Relaxed structures: TaW4Mo4

In TaW4Mo4, every Mo atom was replaced by V, Cr, Co or Ru. Each began in the structure of TaW4Mo4, and the atoms and the lattice relaxed within its symmetry.

TaW4Mo4 (I4/mmm), relaxed in PBEsol (our DFT code):
{"group": "I4/mmm", "cell": {"a": 9.467, "c": 3.153}, "sites": [["Mo", "8h", 0.1687, 0.1687, 0.5], ["Ta", "2a", 0, 0, 0], ["W", "8i", 0, 0.3337, 0]]}

TaW4Mo4 (I4/mmm), relaxed in r2SCAN+rVV10 (our DFT code):
{"group": "I4/mmm", "cell": {"a": 9.499, "c": 3.164}, "sites": [["Mo", "8h", 0.1688, 0.1688, 0.5], ["Ta", "2a", 0, 0, 0], ["W", "8i", 0, 0.3338, 0]]}

TaW4Mo4 (I4/mmm), relaxed in HSE06 (our DFT code):
{"group": "I4/mmm", "cell": {"a": 9.495, "c": 3.163}, "sites": [["Mo", "8h", 0.1692, 0.1692, 0.5], ["Ta", "2a", 0, 0, 0], ["W", "8i", 0, 0.3333, 0]]}

TaW4Mo4 (I4/mmm), relaxed in HISS (our DFT code):
{"group": "I4/mmm", "cell": {"a": 9.479, "c": 3.156}, "sites": [["Mo", "8h", 0.1695, 0.1695, 0.5], ["Ta", "2a", 0, 0, 0], ["W", "8i", 0, 0.333, 0]]}

TaW4Mo4 (I4/mmm), relaxed in LDA (SIESTA):
{"group": "I4/mmm", "cell": {"a": 9.417, "c": 3.138}, "sites": [["Mo", "8h", 0.1684, 0.1684, 0.5], ["Ta", "2a", 0, 0, 0], ["W", "8i", 0, 0.3339, 0]]}

TaW4V4 (I4/mmm), relaxed in PBEsol (our DFT code):
{"group": "I4/mmm", "cell": {"a": 9.252, "c": 3.077}, "sites": [["Ta", "2a", 0, 0, 0], ["V", "8h", 0.1699, 0.1699, 0.5], ["W", "8i", 0, 0.3299, 0]]}

TaW4V4 (I4/mmm), relaxed in r2SCAN+rVV10 (our DFT code):
{"group": "I4/mmm", "cell": {"a": 9.284, "c": 3.088}, "sites": [["Ta", "2a", 0, 0, 0], ["V", "8h", 0.17, 0.17, 0.5], ["W", "8i", 0, 0.33, 0]]}

TaW4Cr4 (I4/mmm), relaxed in PBEsol (our DFT code):
{"group": "I4/mmm", "cell": {"a": 9.102, "c": 3.038}, "sites": [["Cr", "8h", 0.1699, 0.1699, 0.5], ["Ta", "2a", 0, 0, 0], ["W", "8i", 0, 0.3271, 0]]}

TaW4Cr4 (I4/mmm), relaxed in r2SCAN+rVV10 (our DFT code):
{"group": "I4/mmm", "cell": {"a": 9.129, "c": 3.047}, "sites": [["Cr", "8h", 0.1703, 0.1703, 0.5], ["Ta", "2a", 0, 0, 0], ["W", "8i", 0, 0.3269, 0]]}

TaW4Co4 (I4/mmm), relaxed in PBEsol (our DFT code):
{"group": "I4/mmm", "cell": {"a": 8.32, "c": 3.48}, "sites": [["Co", "8h", 0.1735, 0.1735, 0.5], ["Ta", "2a", 0, 0, 0], ["W", "8i", 0, 0.3207, 0]]}

TaW4Co4 (I4/mmm), relaxed in r2SCAN+rVV10 (our DFT code):
{"group": "I4/mmm", "cell": {"a": 8.341, "c": 3.472}, "sites": [["Co", "8h", 0.1725, 0.1725, 0.5], ["Ta", "2a", 0, 0, 0], ["W", "8i", 0, 0.3209, 0]]}

TaW4Ru4 (I4/mmm), unstable to distortion according to a learned potential, relaxed in PBEsol (our DFT code):
{"group": "I4/mmm", "cell": {"a": 9.375, "c": 3.1}, "sites": [["Ru", "8h", 0.1588, 0.1588, 0.5], ["Ta", "2a", 0, 0, 0], ["W", "8i", 0, 0.3365, 0]]}

TaW4Ru4 (I4/mmm), unstable to distortion according to a learned potential, relaxed in r2SCAN+rVV10 (our DFT code):
{"group": "I4/mmm", "cell": {"a": 9.406, "c": 3.1}, "sites": [["Ru", "8h", 0.1585, 0.1585, 0.5], ["Ta", "2a", 0, 0, 0], ["W", "8i", 0, 0.3368, 0]]}

TaW4Ru4 (I4/mmm), unstable to distortion according to a learned potential, relaxed in HSE06 (our DFT code):
{"group": "I4/mmm", "cell": {"a": 9.423, "c": 3.09}, "sites": [["Ru", "8h", 0.1575, 0.1575, 0.5], ["Ta", "2a", 0, 0, 0], ["W", "8i", 0, 0.3373, 0]]}

TaW4Ru4 (I4/mmm), unstable to distortion according to a learned potential, relaxed in HISS (our DFT code):
{"group": "I4/mmm", "cell": {"a": 9.407, "c": 3.08}, "sites": [["Ru", "8h", 0.1574, 0.1574, 0.5], ["Ta", "2a", 0, 0, 0], ["W", "8i", 0, 0.3374, 0]]}

TaW4Ru4 (I4/mmm), unstable to distortion according to a learned potential, relaxed in LDA (SIESTA):
{"group": "I4/mmm", "cell": {"a": 9.324, "c": 3.087}, "sites": [["Ru", "8h", 0.1588, 0.1588, 0.5], ["Ta", "2a", 0, 0, 0], ["W", "8i", 0, 0.3367, 0]]}

TaW4Co4 (I4/mmm), held on the lattice of TaW4Mo4, spin-polarized, relaxed in r2SCAN (our DFT code):
{"group": "I4/mmm", "cell": {"a": 9.522, "c": 3.172}, "sites": [["Co", "8h", 0.1683, 0.1683, 0.5], ["Ta", "2a", 0, 0, 0], ["W", "8i", 0, 0.3339, 0]]}

TaW4Co4 (I4/mmm), held on the lattice of TaW4Mo4, spin-polarized, relaxed in PBEsol (our DFT code):
{"group": "I4/mmm", "cell": {"a": 9.467, "c": 3.153}, "sites": [["Co", "8h", 0.1607, 0.1607, 0.5], ["Ta", "2a", 0, 0, 0], ["W", "8i", 0, 0.3345, 0]]}

TaW4Co4 (I4/mmm), held on the lattice of TaW4Mo4, spin-polarized, relaxed in r2SCAN+rVV10 (our DFT code):
{"group": "I4/mmm", "cell": {"a": 9.499, "c": 3.164}, "sites": [["Co", "8h", 0.1686, 0.1686, 0.5], ["Ta", "2a", 0, 0, 0], ["W", "8i", 0, 0.3335, 0]]}
